Relaxed structures: Hf4ZrNbN6

The amount of Pb in Hf4ZrNbN6 was varied, by putting it in place of one Hf atom (site 1 of 4) in cells of 36 and 12 atoms. In each cell the atoms and the lattice relaxed.

Pb substituting for Hf (site 1 of 4) in Hf4ZrNbN6 (P3m1), 8.33% Pb, relaxed in r2SCAN (VASP):
{"group": "P31m", "cell": {"a": 5.573, "c": 15.766}, "sites": [["Hf", "2b", "1/3", "2/3", 0.1629], ["Hf", "3c", 0, 0.3317, 0.5013], ["Hf", "3c", 0, 0.6636, 0.836], ["Hf", "3c", 0, 0.6728, 0.337], ["N", "1a", 0, 0, 0.4202], ["N", "1a", 0, 0, 0.9034], ["N", "2b", "1/3", "2/3", 0.4175], ["N", "2b", "1/3", "2/3", 0.9173], ["N", "3c", 0, 0.3359, 0.756], ["N", "3c", 0, 0.3574, 0.255], ["N", "3c", 0, 0.6203, 0.0786], ["N", "3c", 0, 0.6661, 0.5799], ["Nb", "3c", 0, 0.3054, 0.9964], ["Pb", "1a", 0, 0, 0.1593], ["Zr", "1a", 0, 0, 0.6683], ["Zr", "2b", "1/3", "2/3", 0.6664]]}

Pb substituting for Hf (site 1 of 4) in Hf4ZrNbN6 (P3m1), 8.33% Pb, relaxed in PBE (VASP):
{"group": "P31m", "cell": {"a": 5.6, "c": 15.787}, "sites": [["Hf", "2b", "1/3", "2/3", 0.1623], ["Hf", "3c", 0, 0.3274, 0.3368], ["Hf", "3c", 0, 0.3363, 0.8366], ["Hf", "3c", 0, 0.668, 0.5018], ["N", "1a", 0, 0, 0.4204], ["N", "1a", 0, 0, 0.9057], ["N", "2b", "1/3", "2/3", 0.4176], ["N", "2b", "1/3", "2/3", 0.9178], ["N", "3c", 0, 0.3337, 0.5812], ["N", "3c", 0, 0.3749, 0.0768], ["N", "3c", 0, 0.6436, 0.2547], ["N", "3c", 0, 0.6646, 0.7555], ["Nb", "3c", 0, 0.6874, 0.9956], ["Pb", "1a", 0, 0, 0.1596], ["Zr", "1a", 0, 0, 0.6686], ["Zr", "2b", "1/3", "2/3", 0.6667]]}

Pb substituting for Hf (site 1 of 4) in Hf4ZrNbN6 (P3m1), 25% Pb, relaxed in r2SCAN (VASP):
12
Lattice="-3.213 0 0 1.6065 -2.7825 0 0 0 17.4833" pbc="T T T"
Nb 0 0 0.574
N -1.606 -0.928 1.896
Hf 0 -1.855 3.134
N 0 0 4.408
Zr -1.606 -0.928 5.814
N 0 -1.855 7.19
Hf 0 0 8.395
N -1.606 -0.928 9.689
Hf 0 -1.855 11.194
N 0 0 12.075
Pb -1.606 -0.928 14.72
N 0 -1.855 17.069

Pb substituting for Hf (site 1 of 4) in Hf4ZrNbN6 (P3m1), 25% Pb, relaxed in PBE (VASP):
12
Lattice="-3.2273 0 0 1.6136 -2.7949 0 0 0 17.5099" pbc="T T T"
Nb 0 0 0.58
N -1.614 -0.932 1.886
Hf 0 -1.863 3.134
N 0 0 4.424
Zr -1.614 -0.932 5.818
N 0 -1.863 7.184
Hf 0 0 8.407
N -1.614 -0.932 9.709
Hf 0 -1.863 11.212
N 0 0 12.109
Pb -1.614 -0.932 14.752
N 0 -1.863 17.09
